Mn5B2As (I4/mcm)

The starting structure is that of Cr5B2P (I4/mcm), with Cr replaced by Mn, and P replaced by As.

VASP relaxed the atoms and the lattice in PBE, with PBE PAW potentials (B, Mn_pv, As), a 520 eV cutoff, Gaussian smearing of 0.1 eV and 7×7×7 k-points along the computed cell's own vectors. The spins are collinear and spin–orbit coupling is left out, so no moment has an orbital part. An atom's moment is the part within a sphere round it, so the atoms' moments needn't add up to the cell's. In a test, such moments on V to Ni lay typically 0.2 to 0.4 μB from measured ordered moments. In a test, a search of spin orders like the one below ended with antiparallel spins for three in four known antiferromagnets, and with parallel ones for seven in eight ferromagnets.

Computing times, on virtual CPUs of a shared server
Method | k-points | Work | Runs | Total CPU time
PBE (VASP) | 7×7×7 | 1 cell of 16 atoms, relaxed | 5 | 7.7 h
A total includes any relaxation, mostly from another method's geometry, and further runs for band edges, spin states, other properties or references, whose cells and meshes can differ.

The PBE formation energy is against the pure elements, each relaxed by the same method, and has no fitted corrections. In a test on known compounds, such values lay typically 0.05 eV per atom from measured enthalpies, and over 0.18 in one case of ten. It doesn't show whether the crystal is stable against other compounds.

The crystal is tetragonal (I4/mcm). Its 16-atom cell in POSCAR format:
Mn5B2As
1.0
-2.8049 2.8049 5.2792
2.8049 -2.8049 5.2792
2.8049 2.8049 -5.2792
B Mn As
4 10 2
Direct
0.8813 0.3813 0.2625
0.1187 0.6187 0.7375
0.3813 0.1187 0.5
0.6187 0.8813 0.5
0.5 0.5 0
0 0 0
0.5359 0.0359 0.8378
0.1981 0.6981 0.1622
0.0359 0.1981 0.5
0.6981 0.5359 0.5
0.4641 0.9641 0.1622
0.8019 0.3019 0.8378
0.9641 0.8019 0.5
0.3019 0.4641 0.5
0.25 0.25 0
0.75 0.75 0

Spin moments in μB, in the same order of atoms:
PBE: −0.14 −0.14 −0.14 −0.14 1.57 1.57 1.96 1.96 1.96 1.96 1.96 1.96 1.96 1.96 −0.09 −0.09

Property | Method and value
Net spin moment of the 16-atom cell | PBE gives 18.03 μB
Formation energy | PBE gives −0.311 eV/atom
Volume | PBE gives 10.38 Å³ per atom

In PBE the state given has parallel spins, and no gap or one of under 0.1 eV. Its spins started with sizes of 4 μB on Mn. The crystal was first relaxed from a start with parallel spins, and two other patterns of signs were then tried at that geometry. The first state is the one given. The nearest other had antiparallel spins that don't cancel, with a net moment of 3.40 μB for this cell, and lay 88 meV per atom of Mn above it. An order that wasn't tried may lie lower. The relaxation kept the symmetry of the atoms and their starting spins. Any distortions of under 0.02 Å were then averaged out.